Relaxed structures: SrCuInS3

In SrCuInS3, a fraction x of the S atoms was replaced by Se. Every composition used one cell of 12 atoms with 6 of these sites, and the atoms and the lattice relaxed.

SrCuInSeS2 (Cmc21), relaxed in PBEsol (VASP):
{"group": "Cmc2_1", "cell": {"a": 3.904, "b": 12.614, "c": 10.228}, "sites": [["Cu", "4a", 0, 0.4687, 0.2416], ["In", "4a", 0, 0.0074, 0.4995], ["S", "4a", 0, 0.0705, 0.2555], ["S", "4a", 0, 0.3604, 0.0599], ["Se", "4a", 0, 0.3615, 0.4487], ["Sr", "4a", 0, 0.2542, 0.7447]]}

Sr2Cu2In2Se3S3 (Cm), relaxed in PBEsol (VASP):
{"group": "Cm", "cell": {"a": 12.728, "b": 3.935, "c": 10.34, "beta": 91.22}, "sites": [["Cu", "2a", 0.0286, 0.5, 0.2425], ["Cu", "2a", 0.4597, 0, 0.7444], ["In", "2a", 0.0058, 0, 0.0061], ["In", "2a", 0.495, 0.5, 0.496], ["S", "2a", 0.1371, 0.5, 0.0679], ["S", "2a", 0.3637, 0, 0.5537], ["S", "2a", 0.4274, 0.5, 0.2552], ["Se", "2a", 0.074, 0, 0.7568], ["Se", "2a", 0.1387, 0.5, 0.4478], ["Se", "2a", 0.3615, 0, 0.9474], ["Sr", "2a", 0.2529, 0, 0.2478], ["Sr", "2a", 0.2556, 0.5, 0.7344]]}

Sr2Cu2In2Se5S (Cm), relaxed in PBEsol (VASP):
{"group": "Cm", "cell": {"a": 12.866, "b": 3.999, "c": 10.519, "beta": 92.47}, "sites": [["Cu", "2a", 0.0402, 0.5, 0.7526], ["Cu", "2a", 0.4638, 0, 0.2578], ["In", "2a", 0.0061, 0, 0.9977], ["In", "2a", 0.4969, 0.5, 0.5019], ["S", "2a", 0.136, 0.5, 0.944], ["Se", "2a", 0.0742, 0, 0.2453], ["Se", "2a", 0.1383, 0.5, 0.5595], ["Se", "2a", 0.3561, 0, 0.4401], ["Se", "2a", 0.3649, 0, 0.0493], ["Se", "2a", 0.426, 0.5, 0.7495], ["Sr", "2a", 0.2444, 0, 0.7719], ["Sr", "2a", 0.2532, 0.5, 0.2304]]}

SrCuInSe3 (Cmcm), relaxed in PBEsol (VASP):
{"group": "Cmcm", "cell": {"a": 4.033, "b": 12.879, "c": 10.541}, "sites": [["Cu", "4c", 0, 0.4599, 0.25], ["In", "4a", 0, 0, 0], ["Se", "4c", 0, 0.0708, 0.25], ["Se", "8f", 0, 0.3593, 0.0531], ["Sr", "4c", 0, 0.2489, 0.75]]}
